In3GaS4 (Pm)

This crystal was modelled from In3GaSe4 (Pm; itself made from InSe by substitution) by replacing Se by S.

How was it computed?
Structure relaxed by PBE+D3(BJ) in a DFT program. Also run on that structure: the hybrid HSE06+D3(BJ)-ATM. Relaxed separately: the machine-learned potential PET-OMat-S+D3(BJ) and r2SCAN+D3(BJ).

Computing times, on virtual CPUs of a shared Intel Xeon (Granite Rapids) server
Method | k-points | One run
PBE+D3(BJ) | 4×7×3 | 76 s on 1 CPU
r2SCAN+D3(BJ) | 4×7×3 | 57 s on 1 CPU
HSE06+D3(BJ)-ATM | 2×4×2 | 2.7 min on 2 CPUs
PET-OMat-S+D3(BJ) | n/a | under 1 s on 1 CPU
One run is the wall time to compute the 8-atom cell from scratch, at fixed geometry with those k-points, plus any analysis of its bands, orbitals and charges, which differs between methods.

The formation energy's elemental references include the S8 molecule.

What does the calculation predict?
Property | PBE+D3(BJ) | HSE06+D3(BJ)-ATM | PET-OMat-S+D3(BJ) | r2SCAN+D3(BJ)
Band gap (eV) | 0.81 | 1.65 | n/a | 1.31
Formation energy (eV/atom) | −0.617 | n/a | −0.618 | −0.763
Volume per atom (Å³) | 24.93 | n/a | 24.90 | 25.08
Bulk modulus (GPa) | 31 | n/a | 32 | n/a
Harmonic-mean electron mass (m_e) | 0.155 | n/a | n/a | 0.204
Harmonic-mean hole mass (m_e) | 0.28 | n/a | n/a | 0.38
Shear modulus (GPa) | 18 | n/a | 18 | n/a

In PBE+D3(BJ) the gap is direct; the valence edge is mainly S p.

What is known of its stability?
At 0 K, PBE+D3(BJ) finds no imaginary vibration at the zone centre.

Where are the atoms?
The crystal is monoclinic (Pm). Its primitive cell in extended XYZ format, in Å:
8
Lattice="6.6025 0 0.0015 0 3.7999 0 -2.199 0 7.9503" pbc="T T T"
Ga 3.266 1.9 2.762
S 2.155 0 6.796
S 4.307 0 3.761
S -1.05 1.9 6.683
S 1.208 1.9 3.886
In 0.033 0 2.692
In 4.416 0 7.865
In 3.279 1.9 0.115